Computed properties of SnPbSe4O12 (P-1)

This crystal was modelled from SnSe2O6 (P21/c) by replacing 50% of the Sn by Pb in an ordered pattern.

How was it computed?
The geometry is from r2SCAN (our DFT code, 500 eV cutoff) under symmetry constraints. Single-point runs followed with the hybrid HSE06 (VASP).

Computing times, on virtual CPUs of a shared AMD EPYC server
Method | k-points | One run
r2SCAN (our DFT code) | 5×3×3 | 89 s on 1 CPU
r2SCAN (our DFT code, second run) | 5×3×3 | 44 s on 1 CPU
SCAN+rVV10 (VASP) | 5×3×3 | not given
HSE06 (VASP) | 3×1×2 | not given
HSE12s+SOC (our DFT code) | 3×1×2 | 2.3 min on 2 CPUs
HSE06+BSE (VASP) | 6×3×4 | not given
One run is the wall time to compute the 18-atom cell from scratch, at fixed geometry with those k-points, plus any analysis of its bands, orbitals and charges, which differs between methods. The time of a method with +BSE in its name includes its semilocal bands and screening, but not the run whose gap it borrows.

The HSE06 k-mesh misses a band edge, which was reached by a step of 0.14 eV along the r2SCAN bands. Spin-orbit coupling is left out of the properties listed below, though the crystal holds Pb.

Where are the atoms?
Triclinic, P-1 (No. 2), with a = 4.882 Å, b = 7.022 Å, c = 8.655 Å, α = 90.6°, β = 91.9°, γ = 108.5°
O 2i (0.371, 0.266, 0.041), 2i (0.202, 0.258, 0.596), 2i (0.126, 0.806, 0.162), 2i (0.524, 0.292, 0.338), 2i (0.191, 0.564, 0.363), 2i (0.757, 0.103, 0.169)
Se 2i (0.672, 0.322, 0.159), 2i (0.152, 0.799, 0.358)
Pb 1a (0, 0, 0)
Sn 1h (1/2, 1/2, 1/2)

What is known of its stability?
At 0 K, r2SCAN finds no imaginary vibration at the zone centre, though PBEsol in our DFT code finds almost no stiffness against one strain.

What does the calculation predict?
Band gap (eV): r2SCAN gives 2.53, HSE06 gives 3.41
Formation energy (eV/atom): r2SCAN gives −0.988
Volume per atom (Å³): r2SCAN gives 15.62
Mean static permittivity: r2SCAN gives 9.3

In r2SCAN the gap is indirect; the valence edge is mainly O p; the conduction edge is mainly O p and Pb s. The machine-learned potential MACE-MPA-0 disagrees on the volume per atom, giving 16.91 Å³. Local-orbital WC in the program SIESTA disagrees on the formation energy, giving −0.699 eV/atom. PBEsol in the program Quantum ESPRESSO has no result, as its relaxation didn't settle in 14 steps. Excitons were added by the Bethe-Salpeter equation (HSE06+BSE, in VASP), on r2SCAN bands moved rigidly to the gap of HSE06. In tests, such excitons' binding energies lay 10 to 90% above those of published calculations. The ions are held still. In a polar crystal their screening weakens the real binding, at times severalfold if it is well under 1 eV. The equation's k-mesh and limited bands can put its refractive index 5% off, or 10% near the absorption edge. HSE06's gap is often 1 to 3 eV too narrow in a wide-gap crystal, and about 1 eV in a thin film, which puts the excitons too low by as much, and an index up to 15% too high. In HSE06+BSE, the lowest direct exciton's binding energy is 1.03 eV, the lowest bright exciton's energy is 2.67 eV and the mean refractive index at 589 nm is 2.16. The binding energy counts from the smallest direct gap, and that exciton is dark or weak.